Relaxed structures: Sn2Ge3Si3

In Sn2Ge3Si3, one Ge atom in 12 (site 2 of 6) was replaced by P or Sb. All runs used one cell of 32 atoms, in which the atoms and the lattice relaxed.

Sn2Ge3Si3 (P1), relaxed in PBEsol:
32
Lattice="-0.6544 4.1032 7.0805 0.6558 4.1008 -7.079 -13.419 -2.0533 0.0585" pbc="T T T"
Ge -3.667 4.1 -5.145
Sn -9.757 2.048 -4.367
Sn -6.993 2.049 -4.253
Ge 0.211 2.051 -3.52
Ge -10.754 4.099 -3.145
Si -3.175 4.101 -2.673
Ge -0.782 4.102 -2.551
Sn -6.405 2.049 -1.579
Sn -6.405 6.151 -1.578
Si -3.824 2.05 -1.482
Si -3.823 6.152 -1.481
Ge -9.952 -0.001 -0.816
Ge -9.951 4.101 -0.815
Si -7.525 -0.002 -0.549
Si -7.524 4.1 -0.548
Sn -0.113 0 -0.021
Sn -0.112 4.102 -0.02
Ge -10.915 2.05 0.17
Ge -10.915 6.152 0.171
Si -3.355 2.05 0.904
Si -3.354 6.152 0.905
Si -1.024 2.051 1.225
Si -1.024 6.153 1.226
Si -6.729 -0.001 1.641
Si -6.728 4.101 1.642
Ge -4.322 4.101 1.934
Sn -10.412 2.05 2.713
Sn -7.648 2.05 2.826
Ge -0.444 2.052 3.56
Ge -11.409 4.101 3.935
Si -3.83 4.102 4.406
Ge -1.437 4.103 4.529

P substituting for Ge (site 2 of 6) in Sn2Ge3Si3 (P1), 1 in 12, relaxed in PBEsol:
32
Lattice="-0.6559 4.0985 7.0892 0.6546 4.0907 -7.0848 -13.38 -2.0452 0.0616" pbc="T T T"
Ge -3.636 4.093 -5.146
Sn -9.732 2.05 -4.377
Sn -6.961 2.066 -4.235
Ge 0.192 2.045 -3.527
P -10.736 4.088 -3.15
Si -3.164 4.107 -2.674
Ge -0.768 4.096 -2.555
Sn -6.346 2.052 -1.565
Sn -6.366 6.141 -1.562
Si -3.757 2.048 -1.474
Si -3.787 6.14 -1.47
Ge -9.9 0.006 -0.815
Ge -9.937 4.101 -0.813
Si -7.503 4.092 -0.557
Si -7.48 0.005 -0.549
Sn -0.143 -0.005 -0.023
Sn -0.134 4.099 -0.024
Ge -10.904 2.031 0.157
Ge -10.909 6.168 0.155
Si -3.353 2.055 0.912
Si -3.365 6.136 0.906
Si -1.021 2.051 1.219
Si -1.04 6.136 1.232
Si -6.692 0.002 1.639
Si -6.758 4.094 1.651
Ge -4.332 4.093 1.944
Sn -10.392 2.043 2.717
Sn -7.622 2.025 2.852
Ge -0.425 2.052 3.551
Ge -11.402 4.098 3.962
Si -3.828 4.087 4.414
Ge -1.43 4.095 4.533

Sb substituting for Ge (site 2 of 6) in Sn2Ge3Si3 (P1), 1 in 12, relaxed in PBEsol:
32
Lattice="-0.6548 4.1252 7.1353 0.6573 4.1169 -7.1303 -13.4826 -2.0646 0.0539" pbc="T T T"
Ge -3.665 4.115 -5.188
Sn -9.72 1.919 -4.473
Sn -6.96 2.057 -4.273
Ge 0.177 2.057 -3.564
Sb -10.818 4.115 -3.182
Si -3.234 4.116 -2.688
Ge -0.836 4.09 -2.56
Sn -6.438 2.059 -1.574
Sn -6.414 6.179 -1.567
Si -3.852 2.059 -1.493
Si -3.822 6.18 -1.482
Ge -9.971 -0.002 -0.82
Ge -9.94 4.122 -0.669
Si -7.544 -0.005 -0.55
Si -7.508 4.122 -0.509
Sn -0.137 4.131 -0.025
Ge -10.988 2.037 0.151
Ge -10.988 6.203 0.151
Si -3.396 2.059 0.879
Si -3.378 6.183 0.897
Si -1.068 2.058 1.179
Si -1.048 6.181 1.229
Si -6.738 -0.002 1.642
Si -6.701 4.12 1.679
Ge -4.295 4.121 1.954
Sn -10.37 2.195 2.663
Sn -7.608 2.056 2.864
Ge -0.648 2.062 3.545
Ge -11.497 4.119 3.993
Si -3.883 4.129 4.451
Ge -1.488 4.15 4.578
Sn -0.789 4.112 7.11
